Relaxed structures: SnSe

Hydrostatic pressure was applied to SnSe. The atoms and the lattice relaxed at each pressure.

SnSe (Cmcm), at 0.5 GPa, relaxed in r2SCAN+rVV10:
{"group": "Cmcm", "cell": {"a": 4.235, "b": 11.711, "c": 4.21}, "sites": [["Se", "4c", 0, 0.3551, 0.25], ["Sn", "4c", 0, 0.1243, 0.25]]}

SnSe (Cmcm), at 0.5 GPa, relaxed in rVV10:
{"group": "Cmcm", "cell": {"a": 4.309, "b": 11.912, "c": 4.332}, "sites": [["Se", "4c", 0, 0.359, 0.75], ["Sn", "4c", 0, 0.1268, 0.75]]}

SnSe (Cmcm), at 1 GPa, relaxed in r2SCAN+rVV10:
{"group": "Cmcm", "cell": {"a": 4.224, "b": 11.64, "c": 4.195}, "sites": [["Se", "4c", 0, 0.3555, 0.25], ["Sn", "4c", 0, 0.1234, 0.25]]}

SnSe (Cmcm), at 1 GPa, relaxed in rVV10:
{"group": "Cmcm", "cell": {"a": 4.296, "b": 11.835, "c": 4.316}, "sites": [["Se", "4c", 0, 0.3593, 0.75], ["Sn", "4c", 0, 0.1258, 0.75]]}

SnSe (Cmcm), at 2 GPa, relaxed in r2SCAN+rVV10:
{"group": "Cmcm", "cell": {"a": 4.204, "b": 11.522, "c": 4.166}, "sites": [["Se", "4c", 0, 0.3561, 0.25], ["Sn", "4c", 0, 0.1218, 0.25]]}

SnSe (Cmcm), at 2 GPa, relaxed in rVV10:
{"group": "Cmcm", "cell": {"a": 4.271, "b": 11.704, "c": 4.287}, "sites": [["Se", "4c", 0, 0.3599, 0.75], ["Sn", "4c", 0, 0.1242, 0.75]]}
